Relaxed structures: K3Ta2NbO9

One point defect at a time was put into K3Ta2NbO9: K vacancy (site 1 of 2); Ta vacancy. The perfect cell has 30 atoms. Its lattice was held, and the atoms relaxed.

A neutral K vacancy (site 1 of 2) in K3Ta2NbO9 (Cmmm), 30-atom cell, relaxed in r2SCAN:
{"group": "C2/m", "cell": {"a": 11.292, "b": 7.984, "c": 8.927, "beta": 108.44}, "sites": [["K", "2b", 0, 0.5, 0], ["K", "4i", 0.1663, 0, 0.6682], ["K", "4i", 0.1674, 0.5, 0.6667], ["Nb", "4e", 0.25, 0.25, 0], ["O", "4f", 0.25, 0.25, 0.5], ["O", "4h", 0, 0.2503, 0.5], ["O", "4i", 0.0835, 0.5, 0.3336], ["O", "4i", 0.0842, 0, 0.3367], ["O", "4i", 0.2478, 0.5, 0.9999], ["O", "8j", 0.0839, 0.2525, 0.8316], ["O", "8j", 0.1682, 0.2525, 0.1685], ["Ta", "8j", 0.0826, 0.2482, 0.3304]]}

A neutral K vacancy (site 1 of 2) in K3Ta2NbO9 (Cmmm), 30-atom cell, relaxed in PBEsol:
{"group": "C2/m", "cell": {"a": 11.274, "b": 7.971, "c": 8.912, "beta": 108.44}, "sites": [["K", "2b", 0, 0.5, 0], ["K", "4i", 0.1663, 0, 0.6684], ["K", "4i", 0.1675, 0.5, 0.667], ["Nb", "4e", 0.25, 0.25, 0], ["O", "4f", 0.25, 0.25, 0.5], ["O", "4h", 0, 0.2504, 0.5], ["O", "4i", 0.0835, 0.5, 0.3336], ["O", "4i", 0.0841, 0, 0.3367], ["O", "4i", 0.2479, 0.5, 0.9999], ["O", "8j", 0.0841, 0.2526, 0.8318], ["O", "8j", 0.1683, 0.2526, 0.1683], ["Ta", "8j", 0.0826, 0.2483, 0.3304]]}

A neutral Ta vacancy in K3Ta2NbO9 (Cmmm), 30-atom cell, spin-polarized, relaxed in r2SCAN:
29
Lattice="5.6462 0 3.9921 -5.6462 0 3.9921 2.8231 -8.4692 0" pbc="T T T"
O -0.036 -5.593 1.887
K 2.799 -5.652 2.001
K 0.009 -2.883 2.034
O 2.819 -2.826 1.992
O 0.017 -0.062 1.99
K 0 -8.318 2.092
Nb -2.771 -8.355 3.992
Nb 2.792 -8.418 3.992
O 1.472 -7.24 3.992
O 4.257 -7.109 3.992
O 6.995 -7.076 3.992
O -1.558 -7.046 3.992
Ta 5.625 -5.659 3.992
O -4.202 -4.255 3.992
O 1.584 -4.309 3.992
O 4.17 -4.278 3.992
O -1.332 -4.059 3.992
Ta -2.91 -2.773 3.992
Ta 2.875 -2.692 3.992
O 1.386 -1.555 3.992
O -1.394 -1.54 3.992
O -4.226 -1.398 3.992
O 4.255 -1.434 3.992
K 0 -8.318 5.892
K 2.799 -5.652 5.983
K 0.009 -2.883 5.95
O 2.819 -2.826 5.992
O 0.017 -0.062 5.994
O -0.036 -5.593 6.097

A neutral Ta vacancy in K3Ta2NbO9 (Cmmm), 30-atom cell, spin-polarized, relaxed in PBEsol:
29
Lattice="5.6368 0 3.9855 -5.6368 0 3.9855 2.8184 -8.4551 0" pbc="T T T"
O 0 -5.608 1.895
K 2.831 -5.64 1.982
O 2.821 -2.795 1.991
O -0.003 -0.052 1.998
K 0.003 -8.318 2.082
K 0.007 -2.918 2.072
Nb -2.75 -8.432 3.986
Nb 2.772 -8.387 3.986
O -1.53 -7.098 3.986
O 1.501 -7.11 3.986
O 4.257 -7.087 3.986
O 7.015 -7.064 3.986
Ta 5.65 -5.652 3.986
O -1.488 -4.171 3.986
O 1.529 -4.204 3.986
O 4.21 -4.237 3.986
O 7.033 -4.212 3.986
Ta -2.799 -2.827 3.986
Ta 2.841 -2.752 3.986
O 1.386 -1.495 3.986
O -4.265 -1.433 3.986
O -1.434 -1.415 3.986
O 4.213 -1.409 3.986
K 0.003 -8.318 5.889
K 0.007 -2.918 5.899
K 2.831 -5.64 5.989
O 2.821 -2.795 5.98
O -0.003 -0.052 5.973
O 0 -5.608 6.076
